Crystal record: Dy2TaNbO8 (P2)

This crystal was built from DyTaO4 (P2/c) by replacing 50% of the Ta by Nb in an ordered pattern.

Method
Structure relaxed by PBEsol in our DFT code. Also run on that structure: PBEsol+U (VASP; U = 6 eV on Dy f). Relaxed separately: the machine-learned potential MACE-MPA-0.

Computing times, on virtual CPUs of a shared Intel Xeon (Granite Rapids) server
Method | k-points | One run
PBEsol (our DFT code) | 5×5×5 | 82 s on 8 CPUs
PBEsol+U (VASP) | 5×5×5 | not given
HSE06 (our DFT code) | 3×3×3 | 16 min on 2 CPUs
MACE-MPA-0 | n/a | under 1 s on 1 CPU
One run is the wall time to compute the 12-atom cell from scratch, at fixed geometry with those k-points, plus any analysis of its bands, orbitals and charges, which differs between methods.

PBEsol: Without U the 4f levels lie too near the Fermi level. PBEsol+U: An open 4f shell can settle in one of several states. The spins were started parallel, and another order may lie lower. A review of the runs doubts the band gap from PBEsol (our DFT code), as the run may have ended in a false, metastable or unconverged electronic or spin state.

Properties
Property | Method and value
Band gap (eV) | PBEsol gives 0.00, PBEsol+U gives 3.49
Formation energy (eV/atom) | PBEsol gives −3.212, MACE-MPA-0 gives −3.372
Spin moment per atom (μB) | PBEsol gives 0.83, PBEsol+U gives 0.83
Volume per atom (Å³) | PBEsol gives 12.12, MACE-MPA-0 gives 12.61

It has no band gap in PBEsol. With 7×7×7 k-points in place of 5×5×5, PBEsol gives a band gap of 0.14 eV. MS2 in the program VASP has no result, as it failed a test of convergence.

Stability
At 0 K, MACE-MPA-0 finds no imaginary vibration in a supercell of 48 atoms.

Structure
{"space_group": "P2 (No. 3)", "abc_angstrom": [5.111, 5.418, 5.287], "angles": [90, 96.68, 90], "sites": [["O", "2e", 0.2681, 0.4403, 0.239], ["O", "2e", 0.7352, 0.5609, 0.2623], ["O", "2e", 0.2518, 0.9203, 0.3489], ["O", "2e", 0.7497, 0.0814, 0.1493], ["Dy", "1b", 0, 0.2354, 0.5], ["Dy", "1a", 0, 0.7632, 0], ["Nb", "1c", 0.5, 0.3022, 0], ["Ta", "1d", 0.5, 0.6935, 0.5]]}